Computed properties of TlSeS (P21/c)

TlSeS was built from InSeS (P21/c) by replacing In by Tl.

How was it computed?
Structure relaxed by r2SCAN in our DFT code. Also run on that structure: the hybrid HSE06 (our DFT code). Relaxed separately: PBEsol (our DFT code) and the machine-learned potential PET-MAD-S 1.6.

Computing times, on virtual CPUs of a shared AMD EPYC server
Method | k-points | One run
r2SCAN (our DFT code) | 5×3×4 | 80 s on 1 CPU
PBEsol (our DFT code) | 5×3×4 | 51 s on 1 CPU
revTPSS (VASP) | 5×3×4 | not given
HSE06 (our DFT code) | 3×2×2 | 79 s on 1 CPU
PET-MAD-S 1.6 | n/a | under 1 s on 1 CPU
One run is the wall time to compute the 12-atom cell from scratch, at fixed geometry with those k-points, plus any analysis of its bands, orbitals and charges, which differs between methods.

The relaxed crystal lies within 0.1 Å of the higher symmetry Pmna. In a test of crystals so near a higher symmetry, about one in twenty had stopped over 1 meV per atom short of its minimum. Spin-orbit coupling is left out of the properties listed below, though the crystal holds Tl. The formation energy's elemental references include the S8 molecule.

What does the calculation predict?
Band gap (eV): r2SCAN gives 0.80, HSE06 gives 1.31, PBEsol gives 0.54
Formation energy (eV/atom): r2SCAN gives −0.092, PBEsol gives −0.024, PET-MAD-S 1.6 gives −0.122
Volume per atom (Å³): r2SCAN gives 29.72, PBEsol gives 28.44, PET-MAD-S 1.6 gives 29.33
Bulk modulus (GPa): PET-MAD-S 1.6 gives 26
Harmonic-mean electron mass (m_e): r2SCAN gives 0.692, PBEsol gives 0.754
Harmonic-mean hole mass (m_e): r2SCAN gives 0.47, PBEsol gives 0.43

In r2SCAN the gap is indirect; the valence edge is mainly Se p and S p; the conduction edge is mainly Tl s and Se p.

What is known of its stability?
At 0 K, r2SCAN finds a vibration that is very soft or unstable.

Where are the atoms?
data_TlSeS
_symmetry_space_group_name_H-M 'P21/c'
_symmetry_Int_Tables_number 14
_cell_length_a 5.33
_cell_length_b 9.471
_cell_length_c 7.066
_cell_angle_alpha 90
_cell_angle_beta 90.12
_cell_angle_gamma 90
loop_
_atom_site_label
_atom_site_fract_x
_atom_site_fract_y
_atom_site_fract_z
S1 0.1308 0.6849 0.0005
Se1 0.3487 0.095 0.0001
Tl1 0.0008 0.9999 0.2599

Tl has 2 S at 2.54 and 2 Se at 2.76 Å.